Relaxed structures: YCuAl

One point defect at a time was put into YCuAl: Al vacancy; Cu vacancy (next to 6 Al and 3 Y); Cu vacancy (next to 3 Al and 6 Y). The perfect cell has 27 atoms. Its lattice was held, and the atoms relaxed.

YCuAl (P-62m), relaxed in r2SCAN (doubtful: the k-mesh, or the interpolation on it, may be too coarse):
{"group": "P-62m", "cell": {"a": 7.178, "c": 3.832}, "sites": [["Al", "3f", 0, 0.7649, 0], ["Cu", "1b", 0, 0, 0.5], ["Cu", "2c", "1/3", "2/3", 0], ["Y", "3g", 0, 0.4152, 0.5]]}

YCuAl (P-62m), relaxed in PBEsol (doubtful: the k-mesh, or the interpolation on it, may be too coarse):
{"group": "P-62m", "cell": {"a": 7.117, "c": 3.802}, "sites": [["Al", "3g", 0, 0.7619, 0.5], ["Cu", "1a", 0, 0, 0], ["Cu", "2d", "1/3", "2/3", 0.5], ["Y", "3f", 0, 0.4148, 0]]}

YCuAl (started in P-62m), relaxed in r2SCAN+rVV10 (doubtful: the k-mesh, or the interpolation on it, may be too coarse):
{"group": "P31m", "cell": {"a": 7.163, "c": 3.813}, "sites": [["Al", "3c", 0, 0.7646, 0.5001], ["Cu", "1a", 0, 0, 0.0002], ["Cu", "2b", "1/3", "2/3", 0.5], ["Y", "3c", 0, 0.4153, 0.9998]]}

A neutral Al vacancy in YCuAl (P-62m), 27-atom cell, relaxed in r2SCAN (doubtful: the k-mesh, or the interpolation on it, may be too coarse):
26
Lattice="3.5891 -6.2165 3.8315 3.5891 6.2165 3.8315 -7.1783 0 3.8315" pbc="T T T"
Al -0.769 -1.557 1.91
Al 1.733 -0.113 1.91
Cu 0.034 -0.059 3.797
Y -2.957 0.002 3.796
Y 1.477 2.562 3.796
Y 1.509 -2.613 3.891
Al -0.834 1.445 5.665
Cu -3.601 2.072 5.694
Cu 0.006 4.155 5.694
Cu -0.226 -4.085 5.795
Cu -3.582 -2.075 5.763
Cu 3.65 -1.847 5.795
Al -0.871 -1.462 5.772
Al 1.701 0.023 5.772
Cu 3.588 2.065 5.763
Y 1.48 -2.563 7.627
Y -2.973 0.035 7.638
Y 1.456 2.592 7.638
Y -2.072 3.589 7.638
Y -2.184 -3.673 7.74
Cu -0.024 0.041 7.652
Y 4.273 0.055 7.74
Cu -3.551 6.151 7.692
Al -0.837 -1.454 9.555
Al 1.678 -0.002 9.555
Al -0.844 1.462 9.633

A neutral Al vacancy in YCuAl (P-62m), 27-atom cell, relaxed in PBEsol (doubtful: the k-mesh, or the interpolation on it, may be too coarse):
26
Lattice="3.5586 -6.1636 3.8016 3.5586 6.1636 3.8016 -7.1171 0 3.8016" pbc="T T T"
Al -0.775 -1.552 1.897
Al 1.732 -0.105 1.897
Y -2.927 0.005 3.764
Cu 0.028 -0.049 3.77
Y 1.459 2.538 3.764
Y 1.497 -2.593 3.865
Al -0.839 1.453 5.629
Cu -3.552 -2.059 5.715
Al -0.875 -1.467 5.728
Al 1.708 0.024 5.728
Cu 3.559 2.046 5.715
Cu -3.569 2.055 5.652
Cu 0.005 4.118 5.652
Cu -0.221 -4.053 5.751
Cu 3.621 -1.835 5.751
Y 1.473 -2.551 7.56
Y -2.946 0.036 7.578
Cu -0.02 0.035 7.591
Y 1.442 2.569 7.578
Y -2.059 3.567 7.58
Cu -3.528 6.11 7.63
Y -2.174 -3.645 7.683
Y 4.243 0.06 7.683
Al -0.835 -1.462 9.478
Al 1.683 -0.008 9.478
Al -0.848 1.468 9.548

A neutral Al vacancy in YCuAl (P-62m), 27-atom cell, relaxed in r2SCAN+rVV10 (doubtful: the k-mesh, or the interpolation on it, may be too coarse):
26
Lattice="3.5815 -6.2033 3.8132 3.5815 6.2033 3.8132 -7.163 0 3.8132" pbc="T T T"
Al -0.77 -1.559 1.901
Al 1.735 -0.113 1.901
Cu 0.031 -0.054 3.773
Y -2.95 0.004 3.775
Y 1.472 2.557 3.775
Y 1.509 -2.614 3.875
Al -0.834 1.445 5.638
Cu -3.574 -2.069 5.736
Al -0.869 -1.462 5.743
Al 1.7 0.022 5.743
Cu -3.592 2.068 5.666
Cu 3.579 2.06 5.736
Cu 0.005 4.145 5.666
Cu -0.226 -4.075 5.768
Cu 3.642 -1.842 5.768
Y 1.479 -2.562 7.588
Y -2.966 0.037 7.602
Cu -0.023 0.039 7.616
Y 1.451 2.587 7.602
Y -2.068 3.581 7.601
Y -2.183 -3.664 7.708
Y 4.265 0.058 7.708
Cu -3.548 6.145 7.66
Al -0.835 -1.454 9.511
Al 1.677 -0.004 9.511
Al -0.843 1.461 9.586

A neutral Cu vacancy (next to 6 Al and 3 Y) in YCuAl (P-62m), 27-atom cell, relaxed in r2SCAN (doubtful: the k-mesh, or the interpolation on it, may be too coarse):
{"group": "R3m", "cell": {"a": 12.433, "c": 11.495}, "sites": [["Al", "9b", 0.0779, 0.1559, 0.4995], ["Al", "9b", 0.0793, 0.1586, 0.837], ["Al", "9b", 0.08, 0.1599, 0.1635], ["Cu", "3a", 0, 0, 0.3283], ["Cu", "3a", 0, 0, 0.6704], ["Cu", "18c", 0.0017, 0.3335, 0.1668], ["Y", "9b", 0.1949, 0.3898, 0.6651], ["Y", "9b", 0.1957, 0.3913, 0.9986], ["Y", "9b", 0.1966, 0.3931, 0.3366]]}

A neutral Cu vacancy (next to 6 Al and 3 Y) in YCuAl (P-62m), 27-atom cell, relaxed in PBEsol (doubtful: the k-mesh, or the interpolation on it, may be too coarse):
{"group": "R3m", "cell": {"a": 12.327, "c": 11.405}, "sites": [["Al", "9b", 0.0785, 0.1571, 0.4992], ["Al", "9b", 0.0798, 0.1595, 0.8392], ["Al", "9b", 0.0806, 0.1613, 0.1615], ["Cu", "3a", 0, 0, 0.3272], ["Cu", "3a", 0, 0, 0.6713], ["Cu", "18c", 0.002, 0.3339, 0.1668], ["Y", "9b", 0.1943, 0.3886, 0.6655], ["Y", "9b", 0.1962, 0.3924, 0.9981], ["Y", "9b", 0.1967, 0.3935, 0.3367]]}

A neutral Cu vacancy (next to 6 Al and 3 Y) in YCuAl (P-62m), 27-atom cell, relaxed in r2SCAN+rVV10 (doubtful: the k-mesh, or the interpolation on it, may be too coarse):
{"group": "R3m", "cell": {"a": 12.407, "c": 11.44}, "sites": [["Al", "9b", 0.078, 0.1559, 0.4993], ["Al", "9b", 0.0793, 0.1586, 0.8384], ["Al", "9b", 0.0802, 0.1604, 0.1623], ["Cu", "3a", 0, 0, 0.3274], ["Cu", "3a", 0, 0, 0.671], ["Cu", "18c", 0.002, 0.3338, 0.1668], ["Y", "9b", 0.1942, 0.3884, 0.6653], ["Y", "9b", 0.1958, 0.3916, 0.9982], ["Y", "9b", 0.1965, 0.393, 0.3367]]}

A neutral Cu vacancy (next to 3 Al and 6 Y) in YCuAl (P-62m), 27-atom cell, relaxed in r2SCAN (doubtful: the k-mesh, or the interpolation on it, may be too coarse):
{"group": "R3", "cell": {"a": 12.433, "c": 11.495}, "sites": [["Al", "9b", 0.0662, 0.5837, 0.4983], ["Al", "9b", 0.0783, 0.5876, 0.1684], ["Al", "9b", 0.0785, 0.826, 0.1665], ["Cu", "3a", 0, 0, 0.167], ["Cu", "3a", 0, 0, 0.5008], ["Cu", "9b", 0.0004, 0.6692, 0.3333], ["Cu", "9b", 0.0013, 0.3341, 0.8334], ["Y", "9b", 0.1914, 0.0565, 0.9951], ["Y", "9b", 0.1926, 0.0559, 0.6698], ["Y", "9b", 0.1948, 0.0563, 0.3349]]}

A neutral Cu vacancy (next to 3 Al and 6 Y) in YCuAl (P-62m), 27-atom cell, relaxed in PBEsol (doubtful: the k-mesh, or the interpolation on it, may be too coarse):
{"group": "R3", "cell": {"a": 12.327, "c": 11.405}, "sites": [["Al", "9b", 0.0673, 0.5827, 0.4983], ["Al", "9b", 0.0792, 0.5863, 0.1684], ["Al", "9b", 0.0795, 0.8279, 0.1664], ["Cu", "3a", 0, 0, 0.1666], ["Cu", "3a", 0, 0, 0.5012], ["Cu", "9b", 0.0004, 0.6692, 0.3333], ["Cu", "9b", 0.0012, 0.3343, 0.8334], ["Y", "9b", 0.1911, 0.0566, 0.9949], ["Y", "9b", 0.1925, 0.0563, 0.67], ["Y", "9b", 0.1947, 0.0565, 0.3349]]}

A neutral Cu vacancy (next to 3 Al and 6 Y) in YCuAl (P-62m), 27-atom cell, relaxed in r2SCAN+rVV10 (doubtful: the k-mesh, or the interpolation on it, may be too coarse):
{"group": "R3", "cell": {"a": 12.407, "c": 11.44}, "sites": [["Al", "9b", 0.0664, 0.5836, 0.165], ["Al", "9b", 0.0783, 0.5874, 0.835], ["Al", "9b", 0.0787, 0.8261, 0.8332], ["Cu", "3a", 0, 0, 0.1671], ["Cu", "3a", 0, 0, 0.8341], ["Cu", "9b", 0.0004, 0.6692, 0], ["Cu", "9b", 0.0013, 0.3341, 0.5], ["Y", "9b", 0.1911, 0.0565, 0.6617], ["Y", "9b", 0.1924, 0.0558, 0.3364], ["Y", "9b", 0.1948, 0.4718, 0.6682]]}
